Relaxed structures: BiAlO3

Biaxial strain was applied to BiAlO3 in the (0001) plane. Positive strain is tensile. The atoms and the rest of the lattice relaxed, so that the only stress is the imposed one.

BiAlO3 (R3c), relaxed in r2SCAN+D4 (VASP):
{"group": "R3c", "cell": {"a": 5.344, "c": 13.224}, "sites": [["Al", "6a", 0, 0, 0.2827], ["Bi", "6a", 0, 0, 0.0099], ["O", "18b", 0.0104, 0.4627, 0.0435]]}

BiAlO3 (R3c), -0.75% biaxial strain in the (0001) plane, relaxed in r2SCAN (VASP):
{"group": "R3c", "cell": {"a": 5.329, "c": 13.36}, "sites": [["Al", "6a", 0, 0, 0.2829], ["Bi", "6a", 0, 0, 0.0084], ["O", "18b", 0.0102, 0.467, 0.0439]]}

BiAlO3 (R3c), -0.75% biaxial strain in the (0001) plane, relaxed in PBEsol (VASP):
{"group": "R3c", "cell": {"a": 5.322, "c": 13.295}, "sites": [["Al", "6a", 0, 0, 0.217], ["Bi", "6a", 0, 0, 0.4888], ["O", "18b", 0.1271, 0.3433, 0.2904]]}

BiAlO3 (R3c), -0.75% biaxial strain in the (0001) plane, relaxed in r2SCAN+D4 (VASP):
{"group": "R3c", "cell": {"a": 5.304, "c": 13.265}, "sites": [["Al", "6a", 0, 0, 0.283], ["Bi", "6a", 0, 0, 0.0102], ["O", "18b", 0.0099, 0.4639, 0.0433]]}

BiAlO3 (R3c), -1.5% biaxial strain in the (0001) plane, relaxed in r2SCAN (VASP):
{"group": "R3c", "cell": {"a": 5.289, "c": 13.4}, "sites": [["Al", "6a", 0, 0, 0.2832], ["Bi", "6a", 0, 0, 0.0088], ["O", "18b", 0.0098, 0.4682, 0.0437]]}

BiAlO3 (R3c), -1.5% biaxial strain in the (0001) plane, relaxed in PBEsol (VASP):
{"group": "R3c", "cell": {"a": 5.282, "c": 13.344}, "sites": [["Al", "6a", 0, 0, 0.2166], ["Bi", "6a", 0, 0, 0.4887], ["O", "18b", 0.1287, 0.3428, 0.2906]]}

BiAlO3 (R3c), -1.5% biaxial strain in the (0001) plane, relaxed in r2SCAN+D4 (VASP):
{"group": "R3c", "cell": {"a": 5.264, "c": 13.309}, "sites": [["Al", "6a", 0, 0, 0.2166], ["Bi", "6a", 0, 0, 0.4895], ["O", "18b", 0.132, 0.3428, 0.2903]]}

BiAlO3 (R3c), -2.25% biaxial strain in the (0001) plane, relaxed in r2SCAN (VASP) (doubtful):
{"group": "R3c", "cell": {"a": 5.248, "c": 13.442}, "sites": [["Al", "6a", 0, 0, 0.2836], ["Bi", "6a", 0, 0, 0.0091], ["O", "18b", 0.0093, 0.4696, 0.0435]]}

BiAlO3 (R3c), -2.25% biaxial strain in the (0001) plane, relaxed in PBEsol (VASP):
{"group": "R3c", "cell": {"a": 5.242, "c": 13.395}, "sites": [["Al", "6a", 0, 0, 0.2163], ["Bi", "6a", 0, 0, 0.4885], ["O", "18b", 0.1305, 0.3424, 0.2907]]}

BiAlO3 (R3c), -2.25% biaxial strain in the (0001) plane, relaxed in r2SCAN+D4 (VASP):
{"group": "R3c", "cell": {"a": 5.224, "c": 13.354}, "sites": [["Al", "6a", 0, 0, 0.2163], ["Bi", "6a", 0, 0, 0.4893], ["O", "18b", 0.1338, 0.3423, 0.2904]]}

BiAlO3 (R3c), -2.25% biaxial strain in the (0001) plane, other dimensions held, relaxed in r2SCAN (VASP):
{"group": "R3c", "cell": {"a": 5.248, "c": 13.326}, "sites": [["Al", "6a", 0, 0, 0.2835], ["Bi", "6a", 0, 0, 0.0106], ["O", "18b", 0.0092, 0.4672, 0.043]]}

BiAlO3 (R3c), -2.25% biaxial strain in the (0001) plane, other dimensions held, relaxed in PBEsol (VASP):
{"group": "R3c", "cell": {"a": 5.242, "c": 13.249}, "sites": [["Al", "6a", 0, 0, 0.2165], ["Bi", "6a", 0, 0, 0.4865], ["O", "18b", 0.1286, 0.3421, 0.2913]]}

BiAlO3 (R3c), -2.25% biaxial strain in the (0001) plane, other dimensions held, relaxed in r2SCAN+D4 (VASP):
{"group": "R3c", "cell": {"a": 5.224, "c": 13.225}, "sites": [["Al", "6a", 0, 0, 0.2164], ["Bi", "6a", 0, 0, 0.4877], ["O", "18b", 0.132, 0.3422, 0.2909]]}
